Computed properties of CsRb2AgF4 (Imm2)

CsRb2AgF4 was built from Cs3AgF4 (Immm) by replacing 66.7% of the Cs by Rb in an ordered pattern.

How was it computed?
We optimised the atoms and lattice with plane-wave r2SCAN in our DFT code, keeping the symmetry. We then ran the hybrid HSE06 (VASP) and the hybrid PBEsol0 (our DFT code) on the result. For comparison we relaxed it with PBEsol (our DFT code).

Computing times, on virtual CPUs of a shared AMD EPYC server
Method | k-points | One run
r2SCAN (our DFT code) | 6×6×6 | 83 s on 1 CPU
PBEsol (our DFT code) | 6×6×6 | 47 s on 1 CPU
PBEsol0 (our DFT code) | 3×3×3 | 81 s on 1 CPU
HSE06 (VASP) | 3×3×3 | not given
One run is the wall time to compute the 8-atom cell from scratch, at fixed geometry with those k-points, plus any analysis of its bands, orbitals and charges, which differs between methods.

PBEsol0 is a global hybrid on PBEsol.

Where are the atoms?
The crystal is orthorhombic (Imm2). Its primitive cell in POSCAR format:
CsRb2AgF4
1.0
-3.8116 0 0
0 6.7517 0
1.9058 -3.3758 -6.7974
F Ag Rb Cs
4 1 2 1
Direct
0.6185 0.8568 0.2371
0.3841 0.1249 0.7681
0.6185 0.3802 0.2371
0.3841 0.6432 0.7681
0.497 0.497 0.9939
0.9992 0.9992 0.9984
0.2154 0.7154 0.4308
0.7832 0.2832 0.5665

Cs has 6 F at 2.85 to 2.93 Å; Ag has 4 F at 2.31 to 2.33 Å.

What is known of its stability?
At 0 K, r2SCAN finds no imaginary vibration at the zone centre, though PBEsol finds it unstable against strain.

What does the calculation predict?
Band gap (eV): r2SCAN gives 2.67, HSE06 gives 4.02, PBEsol gives 2.12, PBEsol0 gives 4.69
Formation energy (eV/atom): r2SCAN gives −2.407, PBEsol gives −2.188
Volume per atom (Å³): r2SCAN gives 21.87, PBEsol gives 21.53
Mean static permittivity: r2SCAN gives 7.2, PBEsol gives 8.5
Harmonic-mean electron mass (m_e): r2SCAN gives 0.672, PBEsol gives 0.630
Long-wavelength refractive index: r2SCAN gives 1.54, PBEsol gives 1.60

In r2SCAN the gap is nearly direct; the valence edge is mainly Ag d and F p.